Relaxed structures: Li6O2ClBr

One point defect at a time was put into Li6O2ClBr: Li vacancy (2-fold site); Li vacancy (10-fold site); O vacancy. The perfect cell has 30 atoms. Its lattice was held, and the atoms relaxed.

A neutral Li vacancy (2-fold site) in Li6O2ClBr (P4/mmm), 30-atom cell, spin-polarized, relaxed in PBE (VASP):
{"group": "Cmmm", "cell": {"a": 5.566, "b": 16.698, "c": 7.876}, "sites": [["Br", "2b", 0, 0.5, 0], ["Br", "4i", 0, 0.166, 0], ["Cl", "2c", 0, 0.5, 0.5], ["Cl", "4j", 0, 0.1691, 0.5], ["Li", "2d", 0, 0, 0.5], ["Li", "4i", 0, 0.3294, 0], ["Li", "4j", 0, 0.3408, 0.5], ["Li", "8m", 0.25, 0.25, 0.2644], ["Li", "16r", 0.248, 0.0821, 0.2422], ["O", "4k", 0, 0, 0.2699], ["O", "8n", 0, 0.3341, 0.2535]]}

A neutral Li vacancy (10-fold site) in Li6O2ClBr (P4/mmm), 30-atom cell, spin-polarized, relaxed in PBE (VASP):
{"group": "Cmmm", "cell": {"a": 5.566, "b": 16.698, "c": 7.876}, "sites": [["Br", "2b", 0, 0.5, 0], ["Br", "4i", 0, 0.1681, 0], ["Cl", "2c", 0, 0.5, 0.5], ["Cl", "4j", 0, 0.1673, 0.5], ["Li", "2a", 0, 0, 0], ["Li", "4i", 0, 0.3392, 0], ["Li", "4j", 0, 0.3263, 0.5], ["Li", "8m", 0.25, 0.25, 0.2485], ["Li", "16r", 0.2479, 0.0819, 0.2734], ["O", "4k", 0, 0, 0.2396], ["O", "8n", 0, 0.3338, 0.2566]]}

A neutral O vacancy in Li6O2ClBr (P4/mmm), 30-atom cell, relaxed in PBE (VASP):
{"group": "Cmm2", "cell": {"a": 5.566, "b": 16.698, "c": 7.876}, "sites": [["Br", "2b", 0, 0.5, 0.0007], ["Br", "4e", 0, 0.1667, 0], ["Cl", "2b", 0, 0.5, 0.5053], ["Cl", "4e", 0, 0.1691, 0.5032], ["Li", "2a", 0, 0, 0.5084], ["Li", "2a", 0, 0, 0.9855], ["Li", "4c", 0.25, 0.25, 0.2563], ["Li", "4c", 0.25, 0.25, 0.7444], ["Li", "4e", 0, 0.3304, 0.5024], ["Li", "4e", 0, 0.3324, 0.9972], ["Li", "8f", 0.2392, 0.4122, 0.2561], ["Li", "8f", 0.2477, 0.4167, 0.7415], ["O", "2a", 0, 0, 0.7445], ["O", "4e", 0, 0.3314, 0.2552], ["O", "4e", 0, 0.3335, 0.7463]]}
